Relaxed structures: MgH2OCl2

Films of MgH2OCl2 with (100) faces were cut to different thicknesses. Each has the bulk's composition, and bare surfaces. The in-plane lattice was held at the bulk's, and all atoms relaxed.

MgH2OCl2 (Pnma), relaxed in HSE06 (VASP):
{"group": "Pnma", "cell": {"a": 8.902, "b": 3.656, "c": 11.499}, "sites": [["Cl", "4c", 0.0375, 0.75, 0.8786], ["Cl", "4c", 0.194, 0.25, 0.5951], ["H", "4c", 0.0542, 0.75, 0.3632], ["H", "4c", 0.1881, 0.75, 0.2729], ["Mg", "4c", 0.1836, 0.25, 0.983], ["O", "4c", 0.1628, 0.75, 0.355]]}

MgH2OCl2 (Pnma), relaxed in PBEsol (VASP):
{"group": "Pnma", "cell": {"a": 8.78, "b": 3.631, "c": 11.267}, "sites": [["Cl", "4c", 0.0378, 0.75, 0.8757], ["Cl", "4c", 0.1936, 0.25, 0.6005], ["H", "4c", 0.0465, 0.75, 0.3629], ["H", "4c", 0.1859, 0.75, 0.2697], ["Mg", "4c", 0.1844, 0.25, 0.9828], ["O", "4c", 0.1587, 0.75, 0.3549]]}

The (100) surface of MgH2OCl2 (Pnma), 4.4 Å film, relaxed in HSE06 (VASP):
12
Lattice="3.6564 0 0 0 11.504 0 0 0 16.7237" pbc="T T F"
Cl 2.742 9.938 5.713
Mg 0.914 10.972 6.912
H 2.742 4.561 7.217
Cl 2.742 1.082 7.597
H 2.742 3.191 7.988
O 2.742 4.165 8.091
O 0.914 9.917 8.633
H 0.914 8.943 8.736
Cl 0.914 6.834 9.127
H 0.914 10.313 9.507
Mg 2.742 5.22 9.812
Cl 0.914 4.186 11.011

The (100) surface of MgH2OCl2 (Pnma), 4.4 Å film, relaxed in PBEsol (VASP):
12
Lattice="3.6312 0 0 0 11.2662 0 0 0 16.7237" pbc="T T F"
Cl 2.723 9.678 5.725
Mg 0.908 10.726 6.916
H 2.723 4.52 7.193
Cl 2.723 1.094 7.567
H 2.723 3.1 7.928
O 2.723 4.091 8.066
O 0.908 9.724 8.658
H 0.908 8.733 8.796
Cl 0.908 6.727 9.156
H 0.908 10.153 9.53
Mg 2.723 5.093 9.807
Cl 0.908 4.045 10.999

The (100) surface of MgH2OCl2 (Pnma), 4.4 Å film, relaxed in r2SCAN (VASP):
12
Lattice="3.6274 0 0 0 11.3116 0 0 0 16.7237" pbc="T T F"
Cl 2.721 9.601 5.812
Mg 0.907 10.742 6.927
H 2.721 4.584 7.162
Cl 2.721 1.09 7.491
H 2.721 3.177 7.876
O 2.721 4.148 8.02
O 0.907 9.804 8.704
H 0.907 8.832 8.848
Cl 0.907 6.746 9.232
H 0.907 10.24 9.562
Mg 2.721 5.086 9.797
Cl 0.907 3.945 10.912

The (100) surface of MgH2OCl2 (Pnma), 8.8 Å film, relaxed in HSE06 (VASP):
24
Lattice="3.6564 0 0 0 11.504 0 0 0 21.114" pbc="T T F"
Cl 2.742 10.882 6.217
H 2.742 3.986 6.694
O 2.742 3.961 7.653
Cl 0.914 6.72 7.763
Mg 0.914 11.259 7.753
H 2.742 3.033 7.962
H 0.914 8.753 8.663
Cl 2.742 1.11 8.944
Mg 2.742 5.56 8.927
O 0.914 9.683 8.956
H 0.914 9.709 9.926
Cl 0.914 4.342 10.259
Cl 2.742 7.162 10.855
H 2.742 1.795 11.188
O 2.742 1.821 12.158
Mg 0.914 5.944 12.187
Cl 0.914 10.394 12.17
H 2.742 2.751 12.451
H 0.914 8.471 13.152
Mg 2.742 0.245 13.361
Cl 2.742 4.784 13.351
O 0.914 7.543 13.461
H 0.914 7.518 14.42
Cl 0.914 0.622 14.897

The (100) surface of MgH2OCl2 (Pnma), 8.8 Å film, relaxed in PBEsol (VASP):
24
Lattice="3.6312 0 0 0 11.2662 0 0 0 21.114" pbc="T T F"
Cl 2.723 10.786 6.234
H 2.723 3.855 6.698
O 2.723 3.859 7.669
Cl 0.908 6.629 7.781
Mg 0.908 11.062 7.797
H 2.723 2.922 8.014
H 0.908 8.53 8.673
Mg 2.723 5.446 8.94
Cl 2.723 1.127 9.03
O 0.908 9.481 8.972
H 0.908 9.51 9.959
Cl 0.908 4.22 10.258
Cl 2.723 7.046 10.856
H 2.723 1.756 11.155
O 2.723 1.785 12.142
Cl 0.908 10.139 12.084
Mg 0.908 5.82 12.174
H 2.723 2.736 12.441
H 0.908 8.344 13.1
Mg 2.723 0.204 13.317
Cl 2.723 4.637 13.333
O 0.908 7.407 13.445
H 0.908 7.411 14.416
Cl 0.908 0.48 14.88

The (100) surface of MgH2OCl2 (Pnma), 8.8 Å film, relaxed in r2SCAN (VASP):
24
Lattice="3.6274 0 0 0 11.3116 0 0 0 21.114" pbc="T T F"
Cl 2.721 10.725 6.221
H 2.721 3.879 6.701
O 2.721 3.864 7.663
Cl 0.907 6.599 7.747
Mg 0.907 11.068 7.773
H 2.721 2.936 7.984
H 0.907 8.559 8.665
Mg 2.721 5.451 8.931
Cl 2.721 1.076 9.003
O 0.907 9.494 8.958
H 0.907 9.52 9.931
Cl 0.907 4.231 10.273
Cl 2.721 7.08 10.841
H 2.721 1.792 11.183
Cl 0.907 10.235 12.111
O 2.721 1.818 12.156
Mg 0.907 5.86 12.183
H 2.721 2.752 12.449
H 0.907 8.375 13.13
Mg 2.721 0.244 13.341
Cl 2.721 4.713 13.367
O 0.907 7.448 13.451
H 0.907 7.432 14.413
Cl 0.907 0.587 14.893

The (100) surface of MgH2OCl2 (Pnma), 13.2 Å film, relaxed in HSE06 (VASP):
36
Lattice="3.6564 0 0 0 11.504 0 0 0 25.5043" pbc="T T F"
Cl 2.742 10.674 6.109
H 2.742 4.15 6.694
O 2.742 4.055 7.649
Mg 0.914 11.18 7.6
H 2.742 3.107 7.888
Cl 0.914 6.772 7.851
Cl 2.742 1.117 8.692
H 0.914 8.778 8.719
O 0.914 9.728 8.948
Mg 2.742 5.59 8.996
H 0.914 9.822 9.914
Cl 0.914 4.345 10.294
H 2.742 1.601 10.928
Cl 2.742 7.142 10.962
O 2.742 1.675 11.896
H 2.742 2.613 12.14
Cl 0.914 10.404 12.146
Mg 0.914 5.933 12.264
Mg 2.742 0.181 13.24
Cl 2.742 4.652 13.359
H 0.914 8.365 13.364
O 0.914 7.427 13.609
Cl 0.914 1.39 14.543
H 0.914 7.353 14.576
Cl 2.742 10.097 15.21
H 2.742 4.07 15.59
Mg 0.914 11.342 16.509
O 2.742 3.976 16.556
H 2.742 3.026 16.785
Cl 0.914 6.869 16.813
H 0.914 8.859 17.616
Cl 2.742 1.02 17.653
Mg 2.742 5.428 17.904
O 0.914 9.807 17.855
H 0.914 9.902 18.81
Cl 0.914 4.922 19.395

The (100) surface of MgH2OCl2 (Pnma), 13.2 Å film, relaxed in PBEsol (VASP):
36
Lattice="3.6312 0 0 0 11.2662 0 0 0 25.5043" pbc="T T F"
Cl 2.723 10.475 6.191
H 2.723 4.028 6.717
O 2.723 3.952 7.685
Mg 0.908 10.941 7.701
Cl 0.908 6.675 7.883
H 2.723 2.99 7.952
Cl 2.723 1.127 8.796
H 0.908 8.542 8.811
Mg 2.723 5.476 9.025
O 0.908 9.509 9.052
H 0.908 9.603 10.036
Cl 0.908 4.228 10.315
H 2.723 1.604 10.913
Cl 2.723 7.037 10.972
O 2.723 1.667 11.899
H 2.723 2.619 12.164
Cl 0.908 10.141 12.158
Mg 0.908 5.824 12.264
Mg 2.723 0.191 13.241
Cl 2.723 4.508 13.347
H 0.908 8.252 13.34
O 0.908 7.3 13.605
Cl 0.908 1.404 14.532
H 0.908 7.238 14.592
Cl 2.723 9.861 15.189
H 2.723 3.969 15.468
O 2.723 3.876 16.452
Mg 0.908 11.109 16.479
H 2.723 2.909 16.694
Cl 0.908 6.76 16.708
Cl 2.723 1.042 17.621
H 0.908 8.623 17.553
Mg 2.723 5.308 17.803
O 0.908 9.585 17.819
H 0.908 9.661 18.787
Cl 0.908 4.841 19.313

The (100) surface of MgH2OCl2 (Pnma), 13.2 Å film, relaxed in r2SCAN (VASP):
36
Lattice="3.6274 0 0 0 11.3116 0 0 0 25.5043" pbc="T T F"
Cl 2.721 10.464 6.17
H 2.721 4.019 6.701
O 2.721 3.945 7.66
Mg 0.907 10.966 7.671
Cl 0.907 6.651 7.807
H 2.721 2.999 7.921
Cl 2.721 1.079 8.788
H 0.907 8.57 8.773
Mg 2.721 5.488 8.977
O 0.907 9.521 9.01
H 0.907 9.611 9.979
Cl 0.907 4.256 10.299
Cl 2.721 7.091 10.912
H 2.721 1.648 10.97
O 2.721 1.724 11.941
Cl 0.907 10.279 12.148
H 2.721 2.666 12.185
Mg 0.907 5.89 12.235
Mg 2.721 0.234 13.269
H 0.907 8.322 13.319
Cl 2.721 4.623 13.357
O 0.907 7.379 13.564
H 0.907 7.304 14.534
Cl 0.907 1.435 14.592
Cl 2.721 9.912 15.206
H 2.721 3.955 15.525
O 2.721 3.865 16.494
Mg 0.907 11.144 16.527
H 2.721 2.915 16.731
Cl 0.907 6.735 16.717
H 0.907 8.655 17.583
Cl 2.721 0.995 17.697
Mg 2.721 5.31 17.833
O 0.907 9.601 17.845
H 0.907 9.675 18.804
Cl 0.907 4.809 19.335
